Relaxed structures: Zr2Ta2WC5

One point defect at a time was put into Zr2Ta2WC5: Zr vacancy; W-on-Zr antisite; H interstitial. The perfect cell has 30 atoms. Its lattice was held, and the atoms relaxed.

A neutral Zr vacancy in Zr2Ta2WC5 (C2/m), 30-atom cell, relaxed in r2SCAN:
29
Lattice="-4.8047 -2.7744 0 -0.0003 -5.5482 0 -0.0003 -1.8493 13.0585" pbc="T T T"
C -1.602 -2.773 0.003
C -0.002 -0.001 -0.001
Ta -3.164 -7.423 1.342
Ta -1.601 -4.577 1.343
Ta -0.04 -1.873 1.342
C -4.761 -6.498 2.472
C -1.602 -6.422 2.476
C -3.247 -3.724 2.472
Zr -3.203 -5.548 3.982
Zr -0.001 -5.548 3.988
C -3.211 -7.393 5.342
C -4.798 -4.619 5.342
C -1.602 -4.632 5.345
W -1.61 -6.624 6.483
W -3.073 -3.628 6.486
W -0.123 -3.614 6.486
C -4.803 -8.324 7.721
C -3.206 -5.55 7.722
C -1.602 -2.774 7.768
Zr -3.202 -7.399 9.099
Zr -1.601 -4.623 9.088
Zr -0.002 -1.85 9.099
C -1.602 -6.468 10.53
C -3.202 -3.701 10.529
C -0.001 -3.701 10.529
Ta -3.201 -5.547 11.781
Ta -0.003 -5.547 11.781
Ta -1.602 -2.776 11.793
C -3.202 -7.399 13.057

A neutral Zr vacancy in Zr2Ta2WC5 (C2/m), 30-atom cell, relaxed in PBEsol (doubtful: it relaxed to a cell whose proportions differ from the given one's by over 8%):
29
Lattice="-4.7744 -2.7572 0.0001 -0.0006 -5.5133 -0.0001 -0.0005 -1.8376 12.9785" pbc="T T T"
C -3.182 -5.514 0.005
C -0.002 -5.514 0.005
C -1.592 -2.756 0.006
Ta -3.146 -7.374 1.325
Ta -1.592 -4.55 1.325
Ta -0.038 -1.86 1.325
C -4.74 -6.453 2.474
C -1.592 -6.392 2.477
C -3.218 -3.696 2.474
Zr -3.184 -5.513 3.944
Zr 0 -5.512 3.946
C -3.183 -7.35 5.302
C -1.592 -4.596 5.304
C 0 -1.837 5.303
W -1.595 -6.557 6.45
W -3.079 -3.615 6.454
W -0.103 -3.611 6.454
C -4.773 -8.271 7.666
C -3.186 -5.515 7.667
C -1.592 -2.757 7.712
Zr -1.592 -4.593 9.041
Zr -3.181 -7.353 9.052
Zr -0.003 -1.839 9.052
C -1.592 -6.428 10.461
C -3.181 -3.677 10.461
C -0.003 -3.677 10.461
Ta -3.181 -5.512 11.711
Ta -0.004 -5.512 11.711
Ta -1.592 -2.76 11.721

A neutral H interstitial in Zr2Ta2WC5 (C2/m), 30-atom cell, relaxed in r2SCAN:
31
Lattice="-4.8047 -2.7744 0 -0.0003 -5.5482 0 -0.0003 -1.8493 13.0585" pbc="T T T"
C -3.185 -5.554 -0.001
C -1.59 -2.787 0
Ta -1.505 -4.68 1.16
Ta -3.166 -7.351 1.263
Ta -0.017 -1.901 1.258
C -3.255 -3.668 2.542
C -4.8 -6.476 2.55
C -1.6 -6.476 2.551
H -2.319 -4.208 2.873
Zr -3.242 -5.597 4.04
Zr -0.034 -5.531 3.97
Zr -1.581 -2.719 4.045
C -3.217 -7.408 5.369
C -4.804 -4.606 5.363
C -1.623 -4.613 5.356
W -3.225 -3.701 6.533
W -1.582 -6.449 6.559
W -0.007 -3.715 6.556
C -1.599 -2.771 7.748
C -3.203 -5.552 7.756
C -0.006 -5.547 7.763
Zr -3.2 -7.4 9.124
Zr -4.797 -4.628 9.137
Zr -1.603 -4.625 9.136
C -4.801 -6.482 10.529
C -1.585 -6.485 10.529
C -3.192 -3.698 10.529
Ta -4.78 -8.318 11.797
Ta -3.195 -5.556 11.838
Ta -1.6 -2.797 11.795
C -4.775 -4.64 13.054

A neutral H interstitial in Zr2Ta2WC5 (C2/m), 30-atom cell, relaxed in PBEsol (doubtful: it relaxed to a cell whose proportions differ from the given one's by over 8%):
31
Lattice="-4.7744 -2.7572 0.0001 -0.0006 -5.5133 -0.0001 -0.0005 -1.8376 12.9785" pbc="T T T"
Ta -1.511 -4.642 1.167
Ta -3.154 -7.319 1.259
Ta -0.012 -1.879 1.255
C -4.774 -6.436 2.536
C -1.59 -6.43 2.537
C -3.222 -3.653 2.529
H -2.27 -4.202 2.888
Zr -0.029 -5.498 3.948
Zr -3.225 -5.559 4.007
Zr -1.574 -2.699 4.007
C -3.197 -7.359 5.336
C -1.612 -4.584 5.323
C -0.002 -1.822 5.333
W -1.583 -6.418 6.517
W -3.198 -3.673 6.496
W -0.006 -3.687 6.514
C -3.184 -5.517 7.707
C -0.007 -5.511 7.711
C -1.591 -2.754 7.701
Zr -3.181 -7.354 9.074
Zr -4.769 -4.598 9.079
Zr -1.593 -4.596 9.077
C -4.771 -6.44 10.46
C -1.579 -6.441 10.461
C -3.174 -3.677 10.461
Ta -4.756 -8.268 11.722
Ta -3.175 -5.519 11.749
Ta -1.587 -2.775 11.721
C -3.169 -7.356 12.976
C -4.748 -4.61 12.973
C -1.582 -4.605 12.976
